Relaxed structures: WS2

Biaxial strain was applied to a sheet of WS2 in its plane. Positive strain is tensile. Only the atoms relaxed in the strained cells.

A sheet of WS2, relaxed in rVV10 (VASP):
3
Lattice="3.2152 0 0 -1.6076 2.7844 0 0 0 16.1471" pbc="T T F"
S 0 1.856 6.487
W 1.608 0.928 8.074
S 0 1.856 9.661

A sheet of WS2, -0.75% biaxial strain in its plane, relaxed in r2SCAN (GPAW):
3
Lattice="3.1578 0 0 -1.5789 2.7347 0 0 0 16.1471" pbc="T T F"
S 0 1.823 6.507
W 1.579 0.912 8.074
S 0 1.823 9.641

A sheet of WS2, -0.75% biaxial strain in its plane, relaxed in PBE (CP2K):
3
Lattice="3.1591 0 0 -1.5795 2.7358 0 0 0 16.1471" pbc="T T F"
S 0 1.824 6.495
W 1.58 0.912 8.074
S 0 1.824 9.652

A sheet of WS2, +0.75% biaxial strain in its plane, relaxed in r2SCAN (GPAW):
3
Lattice="3.2055 0 0 -1.6027 2.776 0 0 0 16.1471" pbc="T T F"
S 0 1.851 6.523
W 1.603 0.925 8.074
S 0 1.851 9.625

A sheet of WS2, +0.75% biaxial strain in its plane, relaxed in PBE (CP2K):
3
Lattice="3.2068 0 0 -1.6034 2.7772 0 0 0 16.1471" pbc="T T F"
S 0 1.851 6.512
W 1.603 0.926 8.074
S 0 1.851 9.636

A sheet of WS2, +1.5% biaxial strain in its plane, relaxed in r2SCAN (GPAW):
3
Lattice="3.2294 0 0 -1.6147 2.7967 0 0 0 16.1471" pbc="T T F"
S 0 1.864 6.531
W 1.615 0.932 8.074
S 0 1.864 9.617

A sheet of WS2, +1.5% biaxial strain in its plane, relaxed in rVV10 (VASP):
3
Lattice="3.2634 0 0 -1.6317 2.8262 0 0 0 16.1471" pbc="T T F"
S 0 1.884 6.503
W 1.632 0.942 8.074
S 0 1.884 9.645

A sheet of WS2, +1.5% biaxial strain in its plane, relaxed in SCAN (VASP):
3
Lattice="3.2078 0 0 -1.6039 2.778 0 0 0 16.1471" pbc="T T F"
S 0 1.852 6.537
W 1.604 0.926 8.074
S 0 1.852 9.61

A sheet of WS2, +1.5% biaxial strain in its plane, relaxed in PBE (CP2K):
3
Lattice="3.2307 0 0 -1.6153 2.7979 0 0 0 16.1471" pbc="T T F"
S 0 1.865 6.519
W 1.615 0.933 8.074
S 0 1.865 9.628
